Relaxed structures: In3As2P

In In3As2P, a fraction x of the P atoms was replaced by Sb. Every composition used one cell of 12 atoms with 2 of these sites, and the atoms and the lattice relaxed.

In3As2P (Cmc21), relaxed in BLYP+D3(BJ) (SIESTA):
{"group": "Cmc2_1", "cell": {"a": 12.858, "b": 7.423, "c": 7.079}, "sites": [["As", "8b", 0.1654, 0.1678, 0.8738], ["In", "4a", 0, 0.3406, 0.0085], ["In", "8b", 0.1629, 0.1706, 0.4973], ["P", "4a", 0, 0.3361, 0.3743]]}

In6SbAs4P (Cm), relaxed in PBEsol (our DFT code):
{"group": "Cm", "cell": {"a": 7.479, "b": 12.952, "c": 7.109, "beta": 90.0}, "sites": [["As", "4b", 0.002, 0.3348, 0.1265], ["As", "4b", 0.1684, 0.169, 0.6246], ["In", "2a", 0.1512, 0.5, 0.9841], ["In", "2a", 0.4912, 0.5, 0.5217], ["In", "4b", 0.0032, 0.3373, 0.4995], ["In", "4b", 0.1756, 0.1749, 0.9959], ["P", "2a", 0.1611, 0.5, 0.6242], ["Sb", "2a", 0.4981, 0.5, 0.127]]}

In6SbAs4P (Cm), relaxed in r2SCAN (our DFT code):
{"group": "Cm", "cell": {"a": 7.51, "b": 13.007, "c": 7.134, "beta": 90.01}, "sites": [["As", "4b", 0.0018, 0.3347, 0.1261], ["As", "4b", 0.1686, 0.169, 0.6248], ["In", "2a", 0.151, 0.5, 0.9849], ["In", "2a", 0.4917, 0.5, 0.5214], ["In", "4b", 0.0032, 0.3371, 0.4992], ["In", "4b", 0.1754, 0.1749, 0.9963], ["P", "2a", 0.1612, 0.5, 0.6243], ["Sb", "2a", 0.4981, 0.5, 0.1266]]}

In6SbAs4P (Cm), relaxed in BLYP+D3(BJ) (SIESTA):
{"group": "Cm", "cell": {"a": 7.552, "b": 13.074, "c": 7.206, "beta": 90.01}, "sites": [["As", "4b", 0.1649, 0.1652, 0.8729], ["As", "4b", 0.498, 0.169, 0.3748], ["In", "2a", 0.0151, 0, 0.0157], ["In", "2a", 0.1749, 0.5, 0.4799], ["In", "4b", 0.1634, 0.1629, 0.5013], ["In", "4b", 0.4916, 0.1746, 0.0043], ["P", "2a", 0.0053, 0, 0.3753], ["Sb", "2a", 0.1688, 0.5, 0.8725]]}

In3SbAs2 (Cmc21), relaxed in BLYP+D3(BJ) (SIESTA):
{"group": "Cmc2_1", "cell": {"a": 13.302, "b": 7.669, "c": 7.325}, "sites": [["As", "8b", 0.1693, 0.1631, 0.8743], ["In", "4a", 0, 0.3161, 0.9861], ["In", "8b", 0.1744, 0.1603, 0.5085], ["Sb", "4a", 0, 0.3296, 0.3732]]}
